Computed properties of In3Ga2Te3Se2 (C2/m)

The starting structure is that of InTe (Fm-3m), with 2/5 of the Te replaced by Se and 2/5 of the In replaced by Ga in one ordered arrangement.

PBE: plane-wave DFT (VASP), gave the structure
PET-MAD-S 1.6: machine-learned potential, relaxed for itself

Computing times, on virtual CPUs of a shared server
Method | k-points | One run
PBE (VASP) | 6×6×5 | 4.3 min on 4 CPUs
PET-MAD-S 1.6 | n/a | under 1 s on 1 CPU
One run is the wall time to compute the 10-atom cell from scratch, at fixed geometry with those k-points, plus any analysis of its bands, orbitals and charges, which differs between methods.

The density of states is a broadened average over interpolated bands, and can be 20% or more from the value at the Fermi level itself. The k-mesh alone can make changes of about 3% in the density of states, so its trend here is hardly resolved.

{"space_group": "C2/m (No. 12)", "abc_angstrom": [13.409, 6, 9.502], "angles": [90, 134.64, 90], "sites": [["Ga", "4i", 0.0898, 0, 0.2776], ["Se", "4i", 0.1975, 0, 0.0969], ["In", "4i", 0.699, 0, 0.0841], ["In", "2d", 0, 0.5, 0.5], ["Te", "4i", 0.6059, 0, 0.3044], ["Te", "2c", 0, 0, 0.5]]}

At 0 K, PET-MAD-S 1.6 finds no imaginary vibration in a supercell of 40 atoms.

Method | Formation energy (eV/atom) | Bulk modulus (GPa) | Density of states within 0.4 eV of E_F (states/eV per atom)
PBE | −0.307 | n/a | 0.42
PET-MAD-S 1.6 | −0.386 | 45 | n/a